Tetragonal CaLiSb2 from first principles

CaLiSb2 was built from CaMgSb2 (Imm2) by replacing Mg by Li.

Method
Our DFT code relaxed the cell in PBEsol, with our DFT code's soft PAW datasets, plane waves to 420 eV, Gaussian smearing of 0.1 eV. That geometry also served for the hybrid HSE06 (VASP). A copy was also relaxed with the machine-learned potential PET-OMAD-S.

Computing times, on virtual CPUs of a shared AMD EPYC server
Method | k-points | One run
PBEsol (our DFT code) | 9×9×9 | 62 s on 1 CPU
HSE06 (VASP) | 8×8×8 | not given
PET-OMAD-S | n/a | under 1 s on 1 CPU
One run is the wall time to compute the 8-atom cell from scratch, at fixed geometry with those k-points, plus any analysis of its bands, orbitals and charges, which differs between methods. HSE06 (VASP) takes its exact exchange from every second k-point along each axis.

PBEsol: This metal's shear constants change too much with the k-mesh or smearing to give. HSE06 tends to make a metal's bands too wide and its moments too large, so a GGA is often nearer to measurement. The density of states is a broadened average over interpolated bands, and can be 20% or more from the value at the Fermi level itself.

Structure
{"space_group": "I4/mmm (No. 139)", "abc_angstrom": [4.337, 4.337, 20.836], "angles": [90, 90, 90], "sites": [["Li", "4d", 0, 0.5, 0.25], ["Ca", "4e", 0, 0, 0.1253], ["Sb", "4c", 0, 0.5, 0], ["Sb", "4e", 0, 0, 0.3302]]}

Properties
Property | PBEsol | HSE06 | PET-OMAD-S
Formation energy (eV/atom) | −0.626 | n/a | −0.632
Volume per atom (Å³) | 24.49 | n/a | 25.37
Bulk modulus (GPa) | 39 | n/a | n/a
Density of states at E_F (states/eV per atom) | 0.51 | 0.41 | n/a
Highest phonon at Γ (cm⁻¹) | 367 | n/a | 346

It has no band gap in PBEsol, and the states at the Fermi level are mainly Sb p. It has none in HSE06 either. r2SCAN in our DFT code has no result, as it relaxes the crystal to another structure.

Stability
At 0 K, PBEsol finds it unstable, with imaginary vibration at the zone centre (down to 69i cm⁻¹).